Relaxed structures: ZrTi2VSi4

Shear strain was applied to ZrTi2VSi4 between [100] and [010]. The strain is the decrease of the right angle between them, in hundredths of a radian. Indices refer to the conventional cell of the ordered crystal (Pmmm). Only the atoms relaxed in the strained cells.

ZrTi2VSi4 (Pmmm), relaxed in PBEsol (Quantum ESPRESSO):
{"group": "Pmmm", "cell": {"a": 3.582, "b": 4.297, "c": 7.577}, "sites": [["Si", "2q", 0, 0, 0.2651], ["Si", "2t", 0.5, 0.5, 0.2622], ["Ti", "1d", 0.5, 0, 0.5], ["Ti", "1e", 0, 0.5, 0], ["V", "1g", 0, 0.5, 0.5], ["Zr", "1b", 0.5, 0, 0]]}

ZrTi2VSi4 (Pmmm), +1.5% shear strain between [100] and [010], relaxed in PBEsol (Quantum ESPRESSO):
{"group": "P2/m", "cell": {"a": 3.582, "b": 7.577, "c": 4.298, "beta": 90.86}, "sites": [["Si", "2i", 0, 0.2651, 0], ["Si", "2l", 0.5, 0.2622, 0.5], ["Ti", "1c", 0, 0, 0.5], ["Ti", "1e", 0.5, 0.5, 0], ["V", "1f", 0, 0.5, 0.5], ["Zr", "1d", 0.5, 0, 0]]}

ZrTi2VSi4 (Pmmm), +3% shear strain between [100] and [010], relaxed in PBEsol (Quantum ESPRESSO):
{"group": "P2/m", "cell": {"a": 3.582, "b": 7.577, "c": 4.298, "beta": 91.72}, "sites": [["Si", "2i", 0, 0.2651, 0], ["Si", "2l", 0.5, 0.2623, 0.5], ["Ti", "1c", 0, 0, 0.5], ["Ti", "1e", 0.5, 0.5, 0], ["V", "1f", 0, 0.5, 0.5], ["Zr", "1d", 0.5, 0, 0]]}

ZrTi2VSi4 (Pmmm), +4.5% shear strain between [100] and [010], relaxed in PBEsol (Quantum ESPRESSO):
{"group": "P2/m", "cell": {"a": 3.583, "b": 7.577, "c": 4.299, "beta": 92.58}, "sites": [["Si", "2i", 0, 0.2652, 0], ["Si", "2l", 0.5, 0.2623, 0.5], ["Ti", "1c", 0, 0, 0.5], ["Ti", "1e", 0.5, 0.5, 0], ["V", "1f", 0, 0.5, 0.5], ["Zr", "1d", 0.5, 0, 0]]}
